Crystal record: BaSrGa4Te8 (C222)

BaSrGa4Te8 was built from SrGa2Te4 (Cccm) by replacing 50% of the Sr by Ba in an ordered pattern.

We optimised the atoms and lattice with plane-wave r2SCAN in VASP, keeping the symmetry. We then ran the hybrid HSE06 (VASP) on the result. For comparison we relaxed it with PBEsol (GPAW).

Computing times, on virtual CPUs of a shared Intel Xeon server
Method | k-points | One run
r2SCAN (VASP) | 4×4×2 | not given
r2SCAN (GPAW) | 4×4×2 | 7 min on 8 CPUs
PBEsol (GPAW) | 4×4×2 | 5.5 min on 2 CPUs
GLLB-SC (GPAW) | 4×4×2 | 5.2 min on 2 CPUs
PBE0 (VASP) | 2×2×1 | not given
HSE06 (VASP) | 2×2×1 | not given
One run is the wall time to compute the 14-atom cell from scratch, at fixed geometry with those k-points, plus any analysis of its bands, orbitals and charges, which differs between methods.

Spin-orbit coupling is left out of the properties listed below, though the crystal holds Te.

Band gap (eV): r2SCAN gives 0.82, HSE06 gives 1.25, PBEsol gives 0.27
Formation energy (eV/atom): r2SCAN gives −0.920, PBEsol gives −0.744
Volume per atom (Å³): r2SCAN gives 34.95, PBEsol gives 32.90
Bulk modulus (GPa): r2SCAN gives 24, PBEsol gives 25
Harmonic-mean electron mass (m_e): r2SCAN gives 0.258

In r2SCAN the gap is indirect; the valence edge is mainly Te p; the conduction edge is mainly Ga s and Te p. PBE0 typically makes a semiconductor's gap 0.5 eV too wide. The hybrid PBE0 in the program VASP disagrees on the band gap, giving 1.82 eV.

At 0 K, PBEsol finds no imaginary vibration at the zone centre.

The crystal is orthorhombic (C222). Its primitive cell in extended XYZ format, in Å:
14
Lattice="3.3907 -5.9878 0 3.3907 5.9878 0 0 0 12.0515" pbc="T T T"
Ga 3.397 -2.904 11.996
Ga 3.384 2.904 11.996
Ga 3.397 2.904 6.082
Ga 3.384 -2.904 6.082
Ba 0 0 3.013
Sr 0 0 9.039
Te 1.695 2.994 1.982
Te 1.695 2.994 9.968
Te 1.695 -2.994 4.044
Te 1.695 -2.994 8.109
Te 1.613 -0.97 11.982
Te 5.168 0.97 11.982
Te 1.613 0.97 6.095
Te 5.168 -0.97 6.095